AlSiTe (R-3m)

AlSiTe was built from AlSiS (R-3m) by replacing S by Te.

How was it computed?
rev-vdW-DF2: plane-wave DFT (Quantum ESPRESSO), gave the structure
HSE06: hybrid DFT (VASP), at the rev-vdW-DF2 geometry

Computing times, on virtual CPUs of a shared Intel Xeon server
Method | k-points | One run
rev-vdW-DF2 (Quantum ESPRESSO) | 8×8×8 | 4.6 min on 2 CPUs
r2SCAN+rVV10 (VASP) | 8×8×8 | not given
TASK (VASP) | 8×8×8 | not given
HSE06 (VASP) | 4×4×4 | not given
HSEsol (VASP) | 4×4×4 | not given
One run is the wall time to compute the 6-atom cell from scratch, at fixed geometry with those k-points, plus any analysis of its bands, orbitals and charges, which differs between methods.

Spin-orbit coupling is left out of the gap, though the crystal holds Te. A mobility here is the drift mobility that phonons alone allow, with no impurities, defects or alloy disorder; a Hall mobility can be 0.6 to 2 times that. It is from the Boltzmann equation at its own method's geometry, with bands fitted to a separate HSE06 run and spin–orbit coupling added. The phonons and couplings are PBEsol's, as the program for them takes no meta-GGA. The phonons are adjusted to match the speeds of sound and zone-centre vibrations of that method, and PBEsol's permittivity is lowered by a rule tuned to measured ones. In tests with r2SCAN the mobility was 0.7 to 1.2 times the highest measured one for the purest crystals (Si, Ge, GaAs and InP). Across 33 crystals this ratio was typically 1.3, as it was with PBEsol, and between 0.8 and 5 in four cases out of five. A change of under about 10% can be numerical.

What does the calculation predict?
Property | Method and value
Band gap (eV) | rev-vdW-DF2 gives 0.88, HSE06 gives 1.49
Formation energy (eV/atom) | rev-vdW-DF2 gives −0.255
Volume per atom (Å³) | rev-vdW-DF2 gives 27.31
Electron mobility at 300 K (mean over directions), in cm²/(V s) | rev-vdW-DF2 gives 49.8

In rev-vdW-DF2 the gap is indirect; the valence edge is mainly Te p and Si p.

What is known of its stability?
At 0 K, rev-vdW-DF2 finds no imaginary vibration at the zone centre.

Where are the atoms?
The crystal is trigonal (R-3m). Its primitive cell in fractional coordinates:
a, b, c = 4.008, 4.008, 12.002 Å; α, β, γ = 99.61°, 99.61°, 60°
Al 0.2462 0.2462 0.7387
Al 0.7538 0.7538 0.2613
Si 0.1771 0.1771 0.5314
Si 0.8229 0.8229 0.4686
Te 0.3832 0.3832 0.1495
Te 0.6168 0.6168 0.8505